Relaxed structures: Zn3STe2

In Zn3STe2, one Zn atom in 12 (next to 4 Te) was replaced by Al, Ag or Cd. All runs used one cell of 24 atoms, in which the atoms and the lattice relaxed.

Al substituting for Zn (next to 4 Te) in Zn3STe2 (C222), 1 in 12, spin-polarized, relaxed in r2SCAN:
{"group": "F222", "cell": {"a": 8.44, "b": 14.004, "c": 18.951}, "sites": [["Al", "4a", 0, 0, 0], ["S", "4c", 0.25, 0.25, 0.25], ["S", "4d", 0.25, 0.25, 0.75], ["S", "8g", 0, 0, 0.2501], ["Te", "16k", 0.1254, 0.126, 0.9093], ["Te", "16k", 0.1254, 0.1244, 0.4107], ["Zn", "4b", 0, 0, 0.5], ["Zn", "8h", 0.25, 0.25, 0.0011], ["Zn", "16k", 0.1214, 0.1262, 0.6788], ["Zn", "16k", 0.1277, 0.1234, 0.1786]]}

Al substituting for Zn (next to 4 Te) in Zn3STe2 (C222), 1 in 12, spin-polarized, relaxed in PBEsol:
{"group": "F222", "cell": {"a": 8.366, "b": 13.903, "c": 18.692}, "sites": [["Al", "4a", 0, 0, 0], ["S", "4c", 0.25, 0.25, 0.25], ["S", "4d", 0.25, 0.25, 0.75], ["S", "8g", 0, 0, 0.2504], ["Te", "16k", 0.1255, 0.1268, 0.9084], ["Te", "16k", 0.1266, 0.1241, 0.4107], ["Zn", "4b", 0, 0, 0.5], ["Zn", "8h", 0.25, 0.25, 0.0008], ["Zn", "16k", 0.1204, 0.1266, 0.6792], ["Zn", "16k", 0.1274, 0.1235, 0.1795]]}

Ag substituting for Zn (next to 4 Te) in Zn3STe2 (C222), 1 in 12, relaxed in r2SCAN:
{"group": "F222", "cell": {"a": 8.393, "b": 13.992, "c": 18.981}, "sites": [["Ag", "4a", 0, 0, 0], ["S", "4c", 0.25, 0.25, 0.25], ["S", "4d", 0.25, 0.25, 0.75], ["S", "8g", 0, 0, 0.2507], ["Te", "16k", 0.124, 0.1295, 0.9071], ["Te", "16k", 0.1272, 0.124, 0.4107], ["Zn", "4b", 0, 0, 0.5], ["Zn", "8h", 0.25, 0.25, 0.5003], ["Zn", "16k", 0.1242, 0.126, 0.6777], ["Zn", "16k", 0.1243, 0.1253, 0.179]]}

Ag substituting for Zn (next to 4 Te) in Zn3STe2 (C222), 1 in 12, relaxed in PBEsol:
{"group": "F222", "cell": {"a": 8.335, "b": 13.854, "c": 18.711}, "sites": [["Ag", "4a", 0, 0, 0], ["S", "4c", 0.25, 0.25, 0.25], ["S", "4d", 0.25, 0.25, 0.75], ["S", "8g", 0, 0, 0.2507], ["Te", "16k", 0.1236, 0.1292, 0.9072], ["Te", "16k", 0.1272, 0.124, 0.4102], ["Zn", "4b", 0, 0, 0.5], ["Zn", "8h", 0.25, 0.25, 0.5001], ["Zn", "16k", 0.1243, 0.126, 0.678], ["Zn", "16k", 0.1243, 0.1252, 0.1795]]}

Cd substituting for Zn (next to 4 Te) in Zn3STe2 (C222), 1 in 12, relaxed in r2SCAN:
{"group": "F222", "cell": {"a": 8.449, "b": 14.163, "c": 18.853}, "sites": [["Cd", "4a", 0, 0, 0], ["S", "4c", 0.25, 0.25, 0.25], ["S", "4d", 0.25, 0.25, 0.75], ["S", "8g", 0, 0, 0.2503], ["Te", "16k", 0.1272, 0.1311, 0.9063], ["Te", "16k", 0.1276, 0.1239, 0.4111], ["Zn", "4b", 0, 0, 0.5], ["Zn", "8h", 0.25, 0.25, 0.0004], ["Zn", "16k", 0.1217, 0.1261, 0.6784], ["Zn", "16k", 0.1249, 0.1251, 0.1784]]}

Cd substituting for Zn (next to 4 Te) in Zn3STe2 (C222), 1 in 12, relaxed in PBEsol:
{"group": "F222", "cell": {"a": 8.4, "b": 14.038, "c": 18.562}, "sites": [["Cd", "4a", 0, 0, 0], ["S", "4c", 0.25, 0.25, 0.25], ["S", "4d", 0.25, 0.25, 0.75], ["S", "8g", 0, 0, 0.2502], ["Te", "16k", 0.1271, 0.1313, 0.9061], ["Te", "16k", 0.1276, 0.1237, 0.4106], ["Zn", "4b", 0, 0, 0.5], ["Zn", "8h", 0.25, 0.25, 0.0007], ["Zn", "16k", 0.1214, 0.1262, 0.6788], ["Zn", "16k", 0.125, 0.125, 0.179]]}
